Relaxed structures: CuZrP2

In CuZrP2, one Cu atom in 8 was replaced by Mn, Co or Au. All runs used one cell of 32 atoms, in which the atoms and the lattice relaxed.

CuZrP2 (P4/nmm), relaxed in HSE06:
{"group": "P4/nmm", "origin": 2, "cell": {"a": 3.582, "c": 9.34}, "sites": [["Cu", "2a", 0.25, 0.75, 0], ["P", "2b", 0.25, 0.75, 0.5], ["P", "2c", 0.25, 0.25, 0.824], ["Zr", "2c", 0.25, 0.25, 0.2838]]}

CuZrP2 (P4/nmm), relaxed in HISS:
{"group": "P4/nmm", "origin": 2, "cell": {"a": 3.572, "c": 9.332}, "sites": [["Cu", "2a", 0.25, 0.75, 0], ["P", "2b", 0.25, 0.75, 0.5], ["P", "2c", 0.25, 0.25, 0.8243], ["Zr", "2c", 0.25, 0.25, 0.2844]]}

Mn substituting for Cu in CuZrP2 (P4/nmm), 1 in 8, spin-polarized, relaxed in r2SCAN:
{"group": "I-4m2", "cell": {"a": 7.198, "c": 18.681}, "sites": [["Cu", "2b", 0, 0, 0.5], ["Cu", "4f", 0, 0.5, 0.5], ["Cu", "8g", 0.245, 0.245, 0.5], ["Mn", "2a", 0, 0, 0], ["P", "2c", 0, 0.5, 0.25], ["P", "2d", 0, 0.5, 0.75], ["P", "4e", 0, 0, 0.2494], ["P", "8h", 0.2489, 0.2511, 0.75], ["P", "8i", 0, 0.2482, 0.5865], ["P", "8i", 0, 0.2486, 0.085], ["Zr", "8i", 0, 0.2491, 0.3584], ["Zr", "8i", 0, 0.2501, 0.8591]]}

Mn substituting for Cu in CuZrP2 (P4/nmm), 1 in 8, spin-polarized, relaxed in PBEsol:
{"group": "I-4m2", "cell": {"a": 7.141, "c": 18.325}, "sites": [["Cu", "2b", 0, 0, 0.5], ["Cu", "4f", 0, 0.5, 0.5], ["Cu", "8g", 0.2453, 0.2453, 0.5], ["Mn", "2a", 0, 0, 0], ["P", "2c", 0, 0.5, 0.25], ["P", "2d", 0, 0.5, 0.75], ["P", "4e", 0, 0, 0.2498], ["P", "8h", 0.249, 0.251, 0.75], ["P", "8i", 0, 0.245, 0.0838], ["P", "8i", 0, 0.2483, 0.5875], ["Zr", "8i", 0, 0.2493, 0.8604], ["Zr", "8i", 0, 0.251, 0.3602]]}

Mn substituting for Cu in CuZrP2 (P4/nmm), 1 in 8, spin-polarized, relaxed in HSE06:
{"group": "I-4m2", "cell": {"a": 7.18, "c": 18.724}, "sites": [["Cu", "2b", 0, 0, 0.5], ["Cu", "4f", 0, 0.5, 0.5004], ["Cu", "8g", 0.2445, 0.2445, 0.5], ["Mn", "2a", 0, 0, 0], ["P", "2c", 0, 0.5, 0.25], ["P", "2d", 0, 0.5, 0.75], ["P", "4e", 0, 0, 0.2493], ["P", "8h", 0.249, 0.251, 0.75], ["P", "8i", 0, 0.2481, 0.5887], ["P", "8i", 0, 0.25, 0.088], ["Zr", "8i", 0, 0.2483, 0.3574], ["Zr", "8i", 0, 0.2507, 0.8581]]}

Mn substituting for Cu in CuZrP2 (P4/nmm), 1 in 8, spin-polarized, relaxed in HISS:
{"group": "I-4m2", "cell": {"a": 7.161, "c": 18.738}, "sites": [["Cu", "2b", 0, 0, 0.5], ["Cu", "4f", 0, 0.5, 0.5006], ["Cu", "8g", 0.2443, 0.2443, 0.5], ["Mn", "2a", 0, 0, 0], ["P", "2c", 0, 0.5, 0.25], ["P", "2d", 0, 0.5, 0.75], ["P", "4e", 0, 0, 0.2493], ["P", "8h", 0.249, 0.251, 0.75], ["P", "8i", 0, 0.2481, 0.5886], ["P", "8i", 0, 0.2509, 0.0883], ["Zr", "8i", 0, 0.2481, 0.3569], ["Zr", "8i", 0, 0.2511, 0.8576]]}

Co substituting for Cu in CuZrP2 (P4/nmm), 1 in 8, relaxed in r2SCAN:
{"group": "I-4m2", "cell": {"a": 7.189, "c": 18.501}, "sites": [["Co", "2a", 0, 0, 0], ["Cu", "2b", 0, 0, 0.5], ["Cu", "4f", 0, 0.5, 0.0008], ["Cu", "8g", 0.2478, 0.2478, 0.5], ["P", "2c", 0, 0.5, 0.25], ["P", "2d", 0, 0.5, 0.75], ["P", "4e", 0, 0, 0.2503], ["P", "8h", 0.2494, 0.2506, 0.75], ["P", "8i", 0, 0.2422, 0.0824], ["P", "8i", 0, 0.2494, 0.5859], ["Zr", "8i", 0, 0.2474, 0.8599], ["Zr", "8i", 0, 0.2527, 0.3598]]}

Co substituting for Cu in CuZrP2 (P4/nmm), 1 in 8, relaxed in PBEsol:
{"group": "I-4m2", "cell": {"a": 7.134, "c": 18.243}, "sites": [["Co", "2a", 0, 0, 0], ["Cu", "2b", 0, 0, 0.5], ["Cu", "4f", 0, 0.5, 0.0001], ["Cu", "8g", 0.2476, 0.2476, 0.5], ["P", "2c", 0, 0.5, 0.25], ["P", "2d", 0, 0.5, 0.75], ["P", "4e", 0, 0, 0.2505], ["P", "8h", 0.2495, 0.2505, 0.75], ["P", "8i", 0, 0.2426, 0.083], ["P", "8i", 0, 0.2492, 0.5871], ["Zr", "8i", 0, 0.2479, 0.8608], ["Zr", "8i", 0, 0.2532, 0.361]]}

Co substituting for Cu in CuZrP2 (P4/nmm), 1 in 8, relaxed in HSE06:
{"group": "I-4m2", "cell": {"a": 7.166, "c": 18.472}, "sites": [["Co", "2a", 0, 0, 0], ["Cu", "2b", 0, 0, 0.5], ["Cu", "4f", 0, 0.5, 0.0007], ["Cu", "8g", 0.2474, 0.2474, 0.5], ["P", "2c", 0, 0.5, 0.25], ["P", "2d", 0, 0.5, 0.75], ["P", "4e", 0, 0, 0.2503], ["P", "8h", 0.2493, 0.2507, 0.75], ["P", "8i", 0, 0.2408, 0.0841], ["P", "8i", 0, 0.249, 0.5881], ["Zr", "8i", 0, 0.247, 0.8595], ["Zr", "8i", 0, 0.2524, 0.3592]]}

Co substituting for Cu in CuZrP2 (P4/nmm), 1 in 8, relaxed in HISS:
{"group": "I-4m2", "cell": {"a": 7.145, "c": 18.444}, "sites": [["Co", "2a", 0, 0, 0], ["Cu", "2b", 0, 0, 0.5], ["Cu", "4f", 0, 0.5, 0.0009], ["Cu", "8g", 0.2475, 0.2475, 0.5], ["P", "2c", 0, 0.5, 0.25], ["P", "2d", 0, 0.5, 0.75], ["P", "4e", 0, 0, 0.2502], ["P", "8h", 0.2492, 0.2508, 0.75], ["P", "8i", 0, 0.2407, 0.0841], ["P", "8i", 0, 0.249, 0.5879], ["Zr", "8i", 0, 0.2469, 0.8595], ["Zr", "8i", 0, 0.2522, 0.3589]]}

Au substituting for Cu in CuZrP2 (P4/nmm), 1 in 8, relaxed in r2SCAN:
{"group": "I-4m2", "cell": {"a": 7.216, "c": 18.829}, "sites": [["Au", "2a", 0, 0, 0], ["Cu", "2b", 0, 0, 0.5], ["Cu", "4f", 0, 0.5, 0.002], ["Cu", "8g", 0.2424, 0.2424, 0.5], ["P", "2c", 0, 0.5, 0.25], ["P", "2d", 0, 0.5, 0.75], ["P", "4e", 0, 0, 0.2495], ["P", "8h", 0.2491, 0.2509, 0.75], ["P", "8i", 0, 0.2514, 0.586], ["P", "8i", 0, 0.2583, 0.0907], ["Zr", "8i", 0, 0.2473, 0.3576], ["Zr", "8i", 0, 0.2501, 0.858]]}

Au substituting for Cu in CuZrP2 (P4/nmm), 1 in 8, relaxed in PBEsol:
{"group": "I-4m2", "cell": {"a": 7.164, "c": 18.53}, "sites": [["Au", "2a", 0, 0, 0], ["Cu", "2b", 0, 0, 0.5], ["Cu", "4f", 0, 0.5, 0.0018], ["Cu", "8g", 0.2429, 0.2429, 0.5], ["P", "2c", 0, 0.5, 0.25], ["P", "2d", 0, 0.5, 0.75], ["P", "4e", 0, 0, 0.2493], ["P", "8h", 0.249, 0.251, 0.75], ["P", "8i", 0, 0.2513, 0.5868], ["P", "8i", 0, 0.2583, 0.0917], ["Zr", "8i", 0, 0.2468, 0.3586], ["Zr", "8i", 0, 0.2503, 0.8591]]}

Au substituting for Cu in CuZrP2 (P4/nmm), 1 in 8, relaxed in HSE06:
{"group": "I-4m2", "cell": {"a": 7.193, "c": 18.814}, "sites": [["Au", "2a", 0, 0, 0], ["Cu", "2b", 0, 0, 0.5], ["Cu", "4f", 0, 0.5, 0.002], ["Cu", "8g", 0.2424, 0.2424, 0.5], ["P", "2c", 0, 0.5, 0.25], ["P", "2d", 0, 0.5, 0.75], ["P", "4e", 0, 0, 0.2495], ["P", "8h", 0.2492, 0.2508, 0.75], ["P", "8i", 0, 0.2512, 0.5882], ["P", "8i", 0, 0.2569, 0.0924], ["Zr", "8i", 0, 0.2473, 0.357], ["Zr", "8i", 0, 0.2499, 0.8574]]}

Au substituting for Cu in CuZrP2 (P4/nmm), 1 in 8, relaxed in HISS:
{"group": "I-4m2", "cell": {"a": 7.172, "c": 18.803}, "sites": [["Au", "2a", 0, 0, 0], ["Cu", "2b", 0, 0, 0.5], ["Cu", "4f", 0, 0.5, 0.002], ["Cu", "8g", 0.2422, 0.2422, 0.5], ["P", "2c", 0, 0.5, 0.25], ["P", "2d", 0, 0.5, 0.75], ["P", "4e", 0, 0, 0.2496], ["P", "8h", 0.2493, 0.2507, 0.75], ["P", "8i", 0, 0.2512, 0.5881], ["P", "8i", 0, 0.2566, 0.0922], ["Zr", "8i", 0, 0.2474, 0.3567], ["Zr", "8i", 0, 0.2498, 0.8571]]}
